Relaxed structures: Pd2CuIn

In Pd2CuIn, every Pd atom was replaced by Ni or Sn. Each began in the structure of Pd2CuIn, and the atoms and the lattice relaxed within its symmetry.

Pd2CuIn (P4/mmm), relaxed in LDA (VASP):
{"group": "P4/mmm", "cell": {"a": 3.985, "c": 3.667}, "sites": [["Cu", "1a", 0, 0, 0], ["In", "1c", 0.5, 0.5, 0], ["Pd", "2e", 0, 0.5, 0.5]]}

Pd2CuIn (P4/mmm), relaxed in vdW-DF3-opt2 (Quantum ESPRESSO):
{"group": "P4/mmm", "cell": {"a": 4.053, "c": 3.716}, "sites": [["Cu", "1a", 0, 0, 0], ["In", "1c", 0.5, 0.5, 0], ["Pd", "2e", 0, 0.5, 0.5]]}

Sn2CuIn (P4/mmm), unstable to distortion according to a learned potential, relaxed in LDA (VASP):
{"group": "P4/mmm", "cell": {"a": 4.544, "c": 4.152}, "sites": [["Cu", "1a", 0, 0, 0], ["In", "1c", 0.5, 0.5, 0], ["Sn", "2e", 0, 0.5, 0.5]]}

Sn2CuIn (P4/mmm), unstable to distortion according to a learned potential, relaxed in r2SCAN+rVV10 (our DFT code):
{"group": "P4/mmm", "cell": {"a": 4.578, "c": 4.249}, "sites": [["Cu", "1a", 0, 0, 0], ["In", "1c", 0.5, 0.5, 0], ["Sn", "2e", 0, 0.5, 0.5]]}

Ni2CuIn (P4/mmm), held on the lattice of Pd2CuIn, spin-polarized, relaxed in LDA (VASP):
{"group": "P4/mmm", "cell": {"a": 3.986, "c": 3.666}, "sites": [["Cu", "1a", 0, 0, 0], ["In", "1c", 0.5, 0.5, 0], ["Ni", "2e", 0, 0.5, 0.5]]}

Ni2CuIn (P4/mmm), held on the lattice of Pd2CuIn, spin-polarized, relaxed in r2SCAN+rVV10 (our DFT code):
{"group": "P4/mmm", "cell": {"a": 4.037, "c": 3.69}, "sites": [["Cu", "1a", 0, 0, 0], ["In", "1c", 0.5, 0.5, 0], ["Ni", "2e", 0, 0.5, 0.5]]}
